MoGeSi (C2/c)

This crystal was modelled from TiGeSi (C2/c; itself made from TiSi2 by substitution) by replacing Ti by Mo.

The geometry is from PBEsol (VASP, 500 eV cutoff) under symmetry constraints. Values from the machine-learned potential MACE-MPA-0 follow a separate relaxation.

Computing times, on virtual CPUs of a shared server
Method | k-points | One run
PBEsol (VASP) | 9×9×8 | 3.8 min on 2 CPUs
SCAN (VASP) | 9×9×8 | 5.6 min on 2 CPUs
MACE-MPA-0 | n/a | under 1 s on 1 CPU
One run is the wall time to compute the 6-atom cell from scratch, at fixed geometry with those k-points, plus any analysis of its bands, orbitals and charges, which differs between methods.

The density of states is a broadened average over interpolated bands, and can be 20% or more from the value at the Fermi level itself.

Monoclinic, C2/c (No. 15), with a = 4.674 Å, b = 8.196 Å, c = 4.987 Å, β = 117.8°
Si 4e (0, 0.288, 1/4)
Mo 4e (0, 0.627, 1/4)
Ge 4e (0, 0.040, 3/4)

Formation energy (eV/atom): PBEsol gives −0.304, MACE-MPA-0 gives −0.257
Volume per atom (Å³): PBEsol gives 14.08, MACE-MPA-0 gives 14.43
Bulk modulus (GPa): MACE-MPA-0 gives 193
Density of states at E_F (states/eV per atom): PBEsol gives 0.27

It has no band gap in PBEsol, and the states at the Fermi level are mainly Mo d.

At 0 K, MACE-MPA-0 finds no imaginary vibration in a supercell of 48 atoms.